Relaxed structures: BaFeO3

In BaFeO3, one O atom in 18 (site 1 of 2) was replaced by B, Si or Ge. All runs used one cell of 30 atoms, in which the atoms and the lattice relaxed.

B substituting for O (site 1 of 2) in BaFeO3 (P63/mmc), 1 in 18, spin-polarized, relaxed in PBEsol (doubtful):
{"group": "Amm2", "cell": {"a": 14.244, "b": 5.622, "c": 9.772}, "sites": [["B", "2a", 0, 0, 0.7329], ["Ba", "2a", 0, 0, 0.0328], ["Ba", "2b", 0.5, 0, 0.9893], ["Ba", "4c", 0.1833, 0, 0.3229], ["Ba", "4c", 0.3603, 0, 0.6563], ["Fe", "4c", 0.1414, 0, 0.6554], ["Fe", "4c", 0.2668, 0, 0.9859], ["Fe", "4c", 0.4116, 0, 0.322], ["O", "2b", 0.5, 0, 0.4666], ["O", "4c", 0.1876, 0, 0.8216], ["O", "4c", 0.3347, 0, 0.1588], ["O", "4d", 0, 0.2247, 0.7816], ["O", "4e", 0.5, 0.2208, 0.2471], ["O", "8f", 0.1682, 0.2431, 0.0626], ["O", "8f", 0.3396, 0.2423, 0.4063]]}

Si substituting for O (site 1 of 2) in BaFeO3 (P63/mmc), 1 in 18, spin-polarized, relaxed in PBEsol (doubtful):
{"group": "Amm2", "cell": {"a": 14.341, "b": 5.653, "c": 9.782}, "sites": [["Ba", "2a", 0, 0, 0.0449], ["Ba", "2b", 0.5, 0, 0.9884], ["Ba", "4c", 0.1832, 0, 0.3202], ["Ba", "4c", 0.3636, 0, 0.6549], ["Fe", "4c", 0.1492, 0, 0.6456], ["Fe", "4c", 0.2676, 0, 0.9827], ["Fe", "4c", 0.4114, 0, 0.3208], ["O", "2b", 0.5, 0, 0.4655], ["O", "4c", 0.1933, 0, 0.8126], ["O", "4c", 0.337, 0, 0.1579], ["O", "4d", 0, 0.2496, 0.8095], ["O", "4e", 0.5, 0.2193, 0.2469], ["O", "8f", 0.173, 0.235, 0.0622], ["O", "8f", 0.3405, 0.2418, 0.4053], ["Si", "2a", 0, 0, 0.729]]}

Si substituting for O (site 1 of 2) in BaFeO3 (P63/mmc), 1 in 18, spin-polarized, relaxed in HSE06:
{"group": "Amm2", "cell": {"a": 14.505, "b": 5.726, "c": 10.195}, "sites": [["Ba", "2a", 0, 0, 0.0353], ["Ba", "2b", 0.5, 0, 0.9982], ["Ba", "4c", 0.1843, 0, 0.3142], ["Ba", "4c", 0.3679, 0, 0.662], ["Fe", "4c", 0.1499, 0, 0.6321], ["Fe", "4c", 0.2614, 0, 0.9662], ["Fe", "4c", 0.4122, 0, 0.3308], ["O", "2b", 0.5, 0, 0.4719], ["O", "4c", 0.1948, 0, 0.7976], ["O", "4c", 0.3432, 0, 0.1875], ["O", "4d", 0, 0.2481, 0.7958], ["O", "4e", 0.5, 0.2173, 0.263], ["O", "8f", 0.1643, 0.2298, 0.0473], ["O", "8f", 0.3401, 0.2458, 0.4195], ["Si", "2a", 0, 0, 0.7292]]}
